Relaxed structures: Cd4SSe3

In Cd4SSe3, a fraction x of the Cd atoms was replaced by Hg. Every composition used one cell of 8 atoms with 4 of these sites, and the atoms and the lattice relaxed.

Cd4SSe3 (Pm), relaxed in r2SCAN (our DFT code):
{"group": "Pm", "cell": {"a": 6.999, "b": 4.294, "c": 7.441, "beta": 90.02}, "sites": [["Cd", "1a", 0.0038, 0, 0.834], ["Cd", "1a", 0.505, 0, 0.1755], ["Cd", "1b", 0.5058, 0.5, 0.6578], ["Cd", "1b", 0.986, 0.5, 0.3326], ["S", "1b", 0.6212, 0.5, 0.3317], ["Se", "1a", 0.1243, 0, 0.1704], ["Se", "1a", 0.6244, 0, 0.8352], ["Se", "1b", 0.1261, 0.5, 0.6628]]}

Cd4SSe3 (Pm), relaxed in r2SCAN+rVV10 (VASP):
{"group": "Pm", "cell": {"a": 6.978, "b": 4.278, "c": 7.412, "beta": 90.03}, "sites": [["Cd", "1a", 0.0037, 0, 0.8339], ["Cd", "1a", 0.5048, 0, 0.1757], ["Cd", "1b", 0.5059, 0.5, 0.6578], ["Cd", "1b", 0.9855, 0.5, 0.3324], ["S", "1b", 0.6211, 0.5, 0.3316], ["Se", "1a", 0.1246, 0, 0.1704], ["Se", "1a", 0.6245, 0, 0.8355], ["Se", "1b", 0.1264, 0.5, 0.6626]]}

Cd4SSe3 (Pm), relaxed in r2SCAN-L (VASP):
{"group": "Pm", "cell": {"a": 7.033, "b": 4.311, "c": 7.472, "beta": 90.03}, "sites": [["Cd", "1a", 0.0043, 0, 0.8342], ["Cd", "1a", 0.5054, 0, 0.1756], ["Cd", "1b", 0.5054, 0.5, 0.658], ["Cd", "1b", 0.9851, 0.5, 0.332], ["S", "1b", 0.6209, 0.5, 0.3319], ["Se", "1a", 0.1247, 0, 0.1706], ["Se", "1a", 0.6248, 0, 0.8354], ["Se", "1b", 0.1259, 0.5, 0.6623]]}

Cd4SSe3 (Pm), relaxed in HISS (our DFT code):
{"group": "Pm", "cell": {"a": 6.971, "b": 4.275, "c": 7.41, "beta": 90.02}, "sites": [["Cd", "1a", 0.0037, 0, 0.8339], ["Cd", "1a", 0.505, 0, 0.1756], ["Cd", "1b", 0.5056, 0.5, 0.6579], ["Cd", "1b", 0.9862, 0.5, 0.3325], ["S", "1b", 0.6215, 0.5, 0.332], ["Se", "1a", 0.1242, 0, 0.1702], ["Se", "1a", 0.6244, 0, 0.8351], ["Se", "1b", 0.1259, 0.5, 0.6629]]}

Cd3HgSSe3 (Pm), relaxed in r2SCAN (our DFT code):
{"group": "Pm", "cell": {"a": 7.019, "b": 4.307, "c": 7.447, "beta": 90.03}, "sites": [["Cd", "1a", 0.0043, 0, 0.8333], ["Cd", "1b", 0.505, 0.5, 0.6582], ["Cd", "1b", 0.9868, 0.5, 0.3333], ["Hg", "1a", 0.5034, 0, 0.1747], ["S", "1b", 0.6231, 0.5, 0.3337], ["Se", "1a", 0.1216, 0, 0.1703], ["Se", "1a", 0.6257, 0, 0.8329], ["Se", "1b", 0.1266, 0.5, 0.6635]]}

Cd3HgSSe3 (Pm), relaxed in PBEsol (our DFT code):
{"group": "Pm", "cell": {"a": 6.96, "b": 4.268, "c": 7.382, "beta": 90.03}, "sites": [["Cd", "1a", 0.0041, 0, 0.8334], ["Cd", "1b", 0.5053, 0.5, 0.6579], ["Cd", "1b", 0.9862, 0.5, 0.3333], ["Hg", "1a", 0.5038, 0, 0.1752], ["S", "1b", 0.6228, 0.5, 0.3333], ["Se", "1a", 0.1219, 0, 0.1704], ["Se", "1a", 0.6256, 0, 0.8333], ["Se", "1b", 0.1268, 0.5, 0.6633]]}

Cd3HgSSe3 (Pm), relaxed in r2SCAN+rVV10 (VASP):
{"group": "Pm", "cell": {"a": 6.999, "b": 4.29, "c": 7.417, "beta": 90.05}, "sites": [["Cd", "1a", 0.0044, 0, 0.8329], ["Cd", "1b", 0.5056, 0.5, 0.6584], ["Cd", "1b", 0.9863, 0.5, 0.3332], ["Hg", "1a", 0.5025, 0, 0.1751], ["S", "1b", 0.623, 0.5, 0.3335], ["Se", "1a", 0.1213, 0, 0.1703], ["Se", "1a", 0.6261, 0, 0.8334], ["Se", "1b", 0.1273, 0.5, 0.6631]]}

Cd3HgSSe3 (Pm), relaxed in r2SCAN-L (VASP):
{"group": "Pm", "cell": {"a": 7.057, "b": 4.331, "c": 7.485, "beta": 90.01}, "sites": [["Cd", "1a", 0.0048, 0, 0.8322], ["Cd", "1b", 0.5055, 0.5, 0.659], ["Cd", "1b", 0.9862, 0.5, 0.3333], ["Hg", "1a", 0.5029, 0, 0.1753], ["S", "1b", 0.6234, 0.5, 0.3351], ["Se", "1a", 0.1199, 0, 0.1699], ["Se", "1a", 0.6264, 0, 0.8324], ["Se", "1b", 0.1274, 0.5, 0.6629]]}

Cd3HgSSe3 (Pm), relaxed in HISS (our DFT code):
{"group": "Pm", "cell": {"a": 6.984, "b": 4.281, "c": 7.41, "beta": 90.04}, "sites": [["Cd", "1a", 0.0042, 0, 0.8336], ["Cd", "1b", 0.5049, 0.5, 0.6582], ["Cd", "1b", 0.9867, 0.5, 0.333], ["Hg", "1a", 0.5036, 0, 0.1747], ["S", "1b", 0.6225, 0.5, 0.3329], ["Se", "1a", 0.1229, 0, 0.1703], ["Se", "1a", 0.6254, 0, 0.834], ["Se", "1b", 0.1263, 0.5, 0.6633]]}

Cd3HgSSe3 (Pm), relaxed in HSE06 (VASP):
{"group": "Pm", "cell": {"a": 7.03, "b": 4.312, "c": 7.461, "beta": 90.04}, "sites": [["Cd", "1a", 0.0042, 0, 0.8336], ["Cd", "1b", 0.5049, 0.5, 0.6584], ["Cd", "1b", 0.9869, 0.5, 0.3331], ["Hg", "1a", 0.5036, 0, 0.1744], ["S", "1b", 0.6226, 0.5, 0.3331], ["Se", "1a", 0.1225, 0, 0.1703], ["Se", "1a", 0.6255, 0, 0.8336], ["Se", "1b", 0.1263, 0.5, 0.6635]]}

Cd2Hg2SSe3 (Pm), relaxed in r2SCAN (our DFT code):
{"group": "Pm", "cell": {"a": 7.041, "b": 4.315, "c": 7.454, "beta": 90.04}, "sites": [["Cd", "1b", 0.5062, 0.5, 0.6586], ["Cd", "1b", 0.9849, 0.5, 0.3319], ["Hg", "1a", 0.0045, 0, 0.8337], ["Hg", "1a", 0.5035, 0, 0.1752], ["S", "1b", 0.623, 0.5, 0.3338], ["Se", "1a", 0.1225, 0, 0.1724], ["Se", "1a", 0.6236, 0, 0.8338], ["Se", "1b", 0.1284, 0.5, 0.6606]]}

Cd2Hg2SSe3 (Pm), relaxed in PBEsol (our DFT code):
{"group": "Pm", "cell": {"a": 6.986, "b": 4.274, "c": 7.396, "beta": 90.04}, "sites": [["Cd", "1b", 0.5065, 0.5, 0.6577], ["Cd", "1b", 0.9846, 0.5, 0.3322], ["Hg", "1a", 0.0037, 0, 0.8337], ["Hg", "1a", 0.5038, 0, 0.176], ["S", "1b", 0.623, 0.5, 0.3334], ["Se", "1a", 0.1228, 0, 0.1721], ["Se", "1a", 0.6235, 0, 0.8342], ["Se", "1b", 0.1287, 0.5, 0.6606]]}

Cd2Hg2SSe3 (Pm), relaxed in r2SCAN+rVV10 (VASP):
{"group": "Pm", "cell": {"a": 7.021, "b": 4.3, "c": 7.425, "beta": 90.04}, "sites": [["Cd", "1b", 0.5068, 0.5, 0.6585], ["Cd", "1b", 0.9849, 0.5, 0.3319], ["Hg", "1a", 0.0039, 0, 0.8332], ["Hg", "1a", 0.5027, 0, 0.1758], ["S", "1b", 0.6232, 0.5, 0.3336], ["Se", "1a", 0.1224, 0, 0.1724], ["Se", "1a", 0.6235, 0, 0.8342], ["Se", "1b", 0.1291, 0.5, 0.6604]]}

Cd2Hg2SSe3 (Pm), relaxed in r2SCAN-L (VASP):
{"group": "Pm", "cell": {"a": 7.085, "b": 4.346, "c": 7.508, "beta": 90.01}, "sites": [["Cd", "1b", 0.507, 0.5, 0.6599], ["Cd", "1b", 0.9833, 0.5, 0.3305], ["Hg", "1a", 0.0061, 0, 0.8324], ["Hg", "1a", 0.5035, 0, 0.1766], ["S", "1b", 0.6228, 0.5, 0.3359], ["Se", "1a", 0.1211, 0, 0.1729], ["Se", "1a", 0.6232, 0, 0.834], ["Se", "1b", 0.1296, 0.5, 0.6577]]}

Cd2Hg2SSe3 (Pm), relaxed in HISS (our DFT code):
{"group": "Pm", "cell": {"a": 6.998, "b": 4.286, "c": 7.41, "beta": 90.06}, "sites": [["Cd", "1b", 0.5058, 0.5, 0.6584], ["Cd", "1b", 0.9853, 0.5, 0.332], ["Hg", "1a", 0.0041, 0, 0.834], ["Hg", "1a", 0.5037, 0, 0.1749], ["S", "1b", 0.6224, 0.5, 0.333], ["Se", "1a", 0.1235, 0, 0.1715], ["Se", "1a", 0.6244, 0, 0.8344], ["Se", "1b", 0.1273, 0.5, 0.6618]]}

Cd2Hg2SSe3 (Pm), relaxed in HSE06 (VASP):
{"group": "Pm", "cell": {"a": 7.048, "b": 4.32, "c": 7.465, "beta": 90.06}, "sites": [["Cd", "1b", 0.5058, 0.5, 0.6586], ["Cd", "1b", 0.9855, 0.5, 0.3321], ["Hg", "1a", 0.0042, 0, 0.8339], ["Hg", "1a", 0.5037, 0, 0.1747], ["S", "1b", 0.6225, 0.5, 0.3332], ["Se", "1a", 0.1232, 0, 0.1718], ["Se", "1a", 0.6241, 0, 0.8341], ["Se", "1b", 0.1274, 0.5, 0.6617]]}

CdHg3SSe3 (Pm), relaxed in PBEsol (our DFT code):
{"group": "Pm", "cell": {"a": 6.995, "b": 4.28, "c": 7.422, "beta": 90.03}, "sites": [["Cd", "1b", 0.9846, 0.5, 0.3323], ["Hg", "1a", 0.0052, 0, 0.835], ["Hg", "1a", 0.5036, 0, 0.1756], ["Hg", "1b", 0.5065, 0.5, 0.6568], ["S", "1b", 0.6228, 0.5, 0.331], ["Se", "1a", 0.1229, 0, 0.1728], ["Se", "1a", 0.6249, 0, 0.8357], ["Se", "1b", 0.1261, 0.5, 0.6608]]}

CdHg3SSe3 (Pm), relaxed in r2SCAN+rVV10 (VASP):
{"group": "Pm", "cell": {"a": 7.037, "b": 4.301, "c": 7.455, "beta": 90.03}, "sites": [["Cd", "1b", 0.9844, 0.5, 0.332], ["Hg", "1a", 0.0055, 0, 0.8353], ["Hg", "1a", 0.5031, 0, 0.1752], ["Hg", "1b", 0.506, 0.5, 0.6572], ["S", "1b", 0.6231, 0.5, 0.3309], ["Se", "1a", 0.123, 0, 0.1732], ["Se", "1a", 0.6253, 0, 0.8356], ["Se", "1b", 0.1261, 0.5, 0.6606]]}

CdHg3SSe3 (Pm), relaxed in r2SCAN-L (VASP):
{"group": "Pm", "cell": {"a": 7.11, "b": 4.354, "c": 7.553, "beta": 90.05}, "sites": [["Cd", "1b", 0.9838, 0.5, 0.3305], ["Hg", "1a", 0.0069, 0, 0.8342], ["Hg", "1a", 0.5028, 0, 0.1771], ["Hg", "1b", 0.507, 0.5, 0.6581], ["S", "1b", 0.6239, 0.5, 0.3317], ["Se", "1a", 0.1215, 0, 0.1734], ["Se", "1a", 0.625, 0, 0.8371], ["Se", "1b", 0.1256, 0.5, 0.6581]]}

CdHg3SSe3 (Pm), relaxed in HISS (our DFT code):
{"group": "Pm", "cell": {"a": 6.996, "b": 4.297, "c": 7.408, "beta": 90.04}, "sites": [["Cd", "1b", 0.9852, 0.5, 0.3319], ["Hg", "1a", 0.0067, 0, 0.8343], ["Hg", "1a", 0.5029, 0, 0.1747], ["Hg", "1b", 0.5058, 0.5, 0.6586], ["S", "1b", 0.6219, 0.5, 0.3309], ["Se", "1a", 0.123, 0, 0.1726], ["Se", "1a", 0.6253, 0, 0.8347], ["Se", "1b", 0.1256, 0.5, 0.6622]]}

CdHg3SSe3 (Pm), relaxed in HSE06 (VASP):
{"group": "Pm", "cell": {"a": 7.051, "b": 4.331, "c": 7.467, "beta": 90.03}, "sites": [["Cd", "1b", 0.9853, 0.5, 0.3321], ["Hg", "1a", 0.0073, 0, 0.8344], ["Hg", "1a", 0.5026, 0, 0.1742], ["Hg", "1b", 0.5061, 0.5, 0.6587], ["S", "1b", 0.6219, 0.5, 0.3309], ["Se", "1a", 0.1224, 0, 0.1729], ["Se", "1a", 0.6254, 0, 0.8346], ["Se", "1b", 0.1255, 0.5, 0.6621]]}

Hg4SSe3 (Pm), relaxed in r2SCAN (our DFT code):
{"group": "Pm", "cell": {"a": 7.08, "b": 4.321, "c": 7.497, "beta": 90.02}, "sites": [["Hg", "1a", 0.0061, 0, 0.8347], ["Hg", "1a", 0.5042, 0, 0.1744], ["Hg", "1b", 0.5059, 0.5, 0.6586], ["Hg", "1b", 0.9824, 0.5, 0.3321], ["S", "1b", 0.6203, 0.5, 0.3318], ["Se", "1a", 0.1246, 0, 0.171], ["Se", "1a", 0.6264, 0, 0.8354], ["Se", "1b", 0.1268, 0.5, 0.6618]]}

Hg4SSe3 (Pm), relaxed in r2SCAN+rVV10 (VASP):
{"group": "Pm", "cell": {"a": 7.061, "b": 4.307, "c": 7.466, "beta": 90.02}, "sites": [["Hg", "1a", 0.0061, 0, 0.8352], ["Hg", "1a", 0.5042, 0, 0.1741], ["Hg", "1b", 0.5055, 0.5, 0.6584], ["Hg", "1b", 0.9818, 0.5, 0.3321], ["S", "1b", 0.6202, 0.5, 0.3315], ["Se", "1a", 0.1251, 0, 0.1716], ["Se", "1a", 0.6268, 0, 0.8352], ["Se", "1b", 0.127, 0.5, 0.6619]]}

Hg4SSe3 (Pm), relaxed in r2SCAN-L (VASP):
{"group": "Pm", "cell": {"a": 7.146, "b": 4.367, "c": 7.575, "beta": 90.03}, "sites": [["Hg", "1a", 0.0063, 0, 0.8347], ["Hg", "1a", 0.5046, 0, 0.1748], ["Hg", "1b", 0.5062, 0.5, 0.6584], ["Hg", "1b", 0.9822, 0.5, 0.332], ["S", "1b", 0.6199, 0.5, 0.3318], ["Se", "1a", 0.1246, 0, 0.1712], ["Se", "1a", 0.6261, 0, 0.8356], ["Se", "1b", 0.1266, 0.5, 0.6616]]}

Hg4SSe3 (Pm), relaxed in HISS (our DFT code):
{"group": "Pm", "cell": {"a": 7.007, "b": 4.291, "c": 7.431, "beta": 90.03}, "sites": [["Hg", "1a", 0.0063, 0, 0.8342], ["Hg", "1a", 0.504, 0, 0.1745], ["Hg", "1b", 0.5062, 0.5, 0.6587], ["Hg", "1b", 0.9844, 0.5, 0.3324], ["S", "1b", 0.6203, 0.5, 0.3316], ["Se", "1a", 0.1237, 0, 0.1709], ["Se", "1a", 0.6256, 0, 0.835], ["Se", "1b", 0.1261, 0.5, 0.6626]]}

Hg4SSe3 (Pm), relaxed in HSE06 (VASP):
{"group": "Pm", "cell": {"a": 7.078, "b": 4.322, "c": 7.508, "beta": 90.02}, "sites": [["Hg", "1a", 0.0049, 0, 0.8342], ["Hg", "1a", 0.5039, 0, 0.1748], ["Hg", "1b", 0.5059, 0.5, 0.6586], ["Hg", "1b", 0.9846, 0.5, 0.3324], ["S", "1b", 0.621, 0.5, 0.3322], ["Se", "1a", 0.1241, 0, 0.1701], ["Se", "1a", 0.6256, 0, 0.8356], ["Se", "1b", 0.1265, 0.5, 0.6622]]}
